Relaxed structures: Mg2PbSnS4

In Mg2PbSnS4, every S atom was replaced by Se or Te. Each began in the structure of Mg2PbSnS4, and the atoms and the lattice relaxed within its symmetry.

Mg2PbSnSe4 (P2/m), relaxed in HSE06:
{"group": "P2/m", "cell": {"a": 7.077, "b": 4.083, "c": 7.18, "beta": 109.18}, "sites": [["Mg", "1a", 0, 0, 0], ["Mg", "1e", 0.5, 0.5, 0], ["Pb", "1g", 0.5, 0, 0.5], ["Se", "2m", 0.2571, 0, 0.7797], ["Se", "2n", 0.2364, 0.5, 0.2177], ["Sn", "1f", 0, 0.5, 0.5]]}

Mg2PbSnSe4 (P2/m), held on the lattice of Mg2PbSnS4, relaxed in PBEsol:
{"group": "P2/m", "cell": {"a": 6.726, "b": 3.885, "c": 6.865, "beta": 109.07}, "sites": [["Mg", "1a", 0, 0, 0], ["Mg", "1e", 0.5, 0.5, 0], ["Pb", "1g", 0.5, 0, 0.5], ["Se", "2m", 0.2572, 0, 0.7815], ["Se", "2n", 0.2351, 0.5, 0.2153], ["Sn", "1f", 0, 0.5, 0.5]]}

Mg2PbSnSe4 (P2/m), held on the lattice of Mg2PbSnS4, relaxed in r2SCAN:
{"group": "P2/m", "cell": {"a": 6.767, "b": 3.908, "c": 6.941, "beta": 108.97}, "sites": [["Mg", "1a", 0, 0, 0], ["Mg", "1e", 0.5, 0.5, 0], ["Pb", "1g", 0.5, 0, 0.5], ["Se", "2m", 0.2575, 0, 0.7819], ["Se", "2n", 0.2354, 0.5, 0.2153], ["Sn", "1f", 0, 0.5, 0.5]]}
